Relaxed structures: Cr4Fe5

Films of Cr4Fe5 were cut with (100) or (110) faces. Each has the bulk's composition, and bare surfaces. The in-plane lattice was held at the bulk's, and all atoms relaxed.

The (100) surface of Cr4Fe5 (I4/mmm), 8.3 Å film, spin-polarized, relaxed in r2SCAN (doubtful):
18
Lattice="8.4799 0 0 0 2.8672 0 0 0 19.9147" pbc="T T F"
Cr 0 0 6.086
Fe 3.007 0 6.268
Fe 5.473 0 6.268
Cr 1.434 1.434 7.672
Cr 7.046 1.434 7.672
Fe 4.24 1.434 7.788
Cr 0 0 9.084
Fe 2.81 0 9.228
Fe 5.67 0 9.228
Fe 1.43 1.434 10.687
Fe 7.049 1.434 10.687
Cr 4.24 1.434 10.831
Fe 0 0 12.127
Cr 2.806 0 12.243
Cr 5.674 0 12.243
Fe 1.233 1.434 13.646
Fe 7.247 1.434 13.646
Cr 4.24 1.434 13.829

The (100) surface of Cr4Fe5 (I4/mmm), 8.3 Å film, spin-polarized, relaxed in PBEsol (doubtful):
18
Lattice="8.3119 0 0 0 2.8439 0 0 0 19.9147" pbc="T T F"
Cr 0 0 6.623
Fe 2.775 0 6.579
Fe 5.537 0 6.579
Cr 1.372 1.422 7.813
Cr 6.94 1.422 7.813
Fe 4.156 1.422 7.868
Cr 0 0 9.291
Fe 2.771 0 9.298
Fe 5.541 0 9.298
Fe 1.385 1.422 10.617
Cr 4.156 1.422 10.624
Fe 6.927 1.422 10.617
Fe 0 0 12.047
Cr 2.784 0 12.102
Cr 5.528 0 12.102
Fe 1.381 1.422 13.336
Cr 4.156 1.422 13.292
Fe 6.931 1.422 13.336

The (110) surface of Cr4Fe5 (I4/mmm), 11.8 Å film, spin-polarized, relaxed in r2SCAN:
18
Lattice="2.8672 0 0 -1.4336 5.9962 0 0 0 22.8238" pbc="T T F"
Fe 0 0 6.399
Cr 1.434 2.176 6.388
Cr 0 3.82 6.388
Fe 1.434 0 8.393
Fe 0 1.993 8.414
Fe 1.434 4.004 8.414
Fe 0 0 10.412
Cr 1.434 2.03 10.453
Cr 0 3.967 10.453
Fe 1.434 0 12.412
Cr 0 2.03 12.37
Cr 1.434 3.967 12.37
Fe 0 0 14.431
Fe 1.434 1.993 14.41
Fe 0 4.004 14.41
Fe 1.434 0 16.425
Cr 0 2.176 16.436
Cr 1.434 3.82 16.436

The (110) surface of Cr4Fe5 (I4/mmm), 11.8 Å film, spin-polarized, relaxed in PBEsol:
18
Lattice="2.8439 0 0 -1.4219 5.8774 0 0 0 22.8238" pbc="T T F"
Fe 0 0 6.537
Cr 1.422 2.094 6.52
Cr 0 3.784 6.52
Fe 1.422 0 8.457
Fe 0 1.948 8.48
Fe 1.422 3.929 8.48
Fe 0 0 10.428
Cr 1.422 1.97 10.451
Cr 0 3.907 10.451
Fe 1.422 0 12.395
Cr 0 1.97 12.373
Cr 1.422 3.907 12.373
Fe 1.422 1.948 14.344
Fe 0 3.929 14.344
Fe 0 0 14.366
Fe 1.422 0 16.286
Cr 0 2.094 16.303
Cr 1.422 3.784 16.303
